Relaxed structures: In3Al2As4Sb

In In3Al2As4Sb, every As atom was replaced by N or P. Each began in the structure of In3Al2As4Sb, and the atoms and the lattice relaxed within its symmetry.

In3Al2As4Sb (Cm), relaxed in PBEsol:
{"group": "Cm", "cell": {"a": 22.03, "b": 4.256, "c": 6.01, "beta": 105.65}, "sites": [["Al", "2a", 0.1965, 0.5, 0.4406], ["Al", "2a", 0.2973, 0, 0.0779], ["As", "2a", 0.0033, 0, 0.9885], ["As", "2a", 0.1027, 0.5, 0.5861], ["As", "2a", 0.2027, 0, 0.2252], ["As", "2a", 0.3969, 0, 0.3854], ["In", "2a", 0.1066, 0, 0.8476], ["In", "2a", 0.4006, 0.5, 0.6451], ["In", "2a", 0.4993, 0, 0.2391], ["Sb", "2a", 0.294, 0.5, 0.8146]]}

In3Al2As4Sb (Cm), relaxed in r2SCAN:
{"group": "Cm", "cell": {"a": 22.103, "b": 4.266, "c": 6.031, "beta": 105.64}, "sites": [["Al", "2a", 0.1966, 0.5, 0.4412], ["Al", "2a", 0.2973, 0, 0.0783], ["As", "2a", 0.0032, 0, 0.9881], ["As", "2a", 0.103, 0.5, 0.5857], ["As", "2a", 0.2029, 0, 0.2254], ["As", "2a", 0.3967, 0, 0.3846], ["In", "2a", 0.1065, 0, 0.8477], ["In", "2a", 0.4005, 0.5, 0.6449], ["In", "2a", 0.4994, 0, 0.2392], ["Sb", "2a", 0.2939, 0.5, 0.8151]]}

In3Al2N4Sb (Cm), relaxed in r2SCAN:
{"group": "Cm", "cell": {"a": 18.347, "b": 3.507, "c": 5.208, "beta": 104.63}, "sites": [["Al", "2a", 0.1796, 0.5, 0.3944], ["Al", "2a", 0.2975, 0, 0.1882], ["In", "2a", 0.1101, 0, 0.823], ["In", "2a", 0.4172, 0.5, 0.6428], ["In", "2a", 0.4983, 0, 0.2176], ["N", "2a", 0.0114, 0, 0.984], ["N", "2a", 0.0993, 0.5, 0.5578], ["N", "2a", 0.1958, 0, 0.2343], ["N", "2a", 0.3999, 0, 0.3868], ["Sb", "2a", 0.291, 0.5, 0.821]]}

In3Al2P4Sb (Cm), relaxed in r2SCAN:
{"group": "Cm", "cell": {"a": 21.47, "b": 4.15, "c": 5.873, "beta": 105.58}, "sites": [["Al", "2a", 0.1939, 0.5, 0.4345], ["Al", "2a", 0.2975, 0, 0.092], ["In", "2a", 0.1067, 0, 0.8441], ["In", "2a", 0.4032, 0.5, 0.6447], ["In", "2a", 0.4993, 0, 0.2359], ["P", "2a", 0.0044, 0, 0.9889], ["P", "2a", 0.1021, 0.5, 0.5833], ["P", "2a", 0.2014, 0, 0.2247], ["P", "2a", 0.3978, 0, 0.3863], ["Sb", "2a", 0.2937, 0.5, 0.8156]]}

In3Al2P4Sb (P1), held on the lattice of In3Al2As4Sb, relaxed in PBEsol:
10
Lattice="0.0003 4.2553 0 1.6255 0.0001 -5.7831 -11.0144 -2.1284 -0.0119" pbc="T T T"
P 1.521 0 -5.72
In -0.961 0 -4.883
Sb -5.156 2.127 -4.728
In -7.837 2.127 -3.731
P -1.302 2.128 -3.38
Al -3.563 2.127 -2.525
P -8.141 -0.001 -2.247
In -10.622 -0.001 -1.376
P -4.072 0 -1.293
Al -6.405 0 -0.538

In3Al2P4Sb (started in P1), held on the lattice of In3Al2As4Sb, relaxed in r2SCAN:
{"group": "Cm", "cell": {"a": 22.099, "b": 4.266, "c": 6.032, "beta": 105.65}, "sites": [["Al", "2a", 0.1941, 0.5, 0.4369], ["Al", "2a", 0.2975, 0, 0.0915], ["In", "2a", 0.1059, 0, 0.8442], ["In", "2a", 0.403, 0.5, 0.6433], ["In", "2a", 0.4995, 0, 0.2357], ["P", "2a", 0.0038, 0, 0.9884], ["P", "2a", 0.1025, 0.5, 0.5835], ["P", "2a", 0.2016, 0, 0.2235], ["P", "2a", 0.3978, 0, 0.3861], ["Sb", "2a", 0.2942, 0.5, 0.817]]}
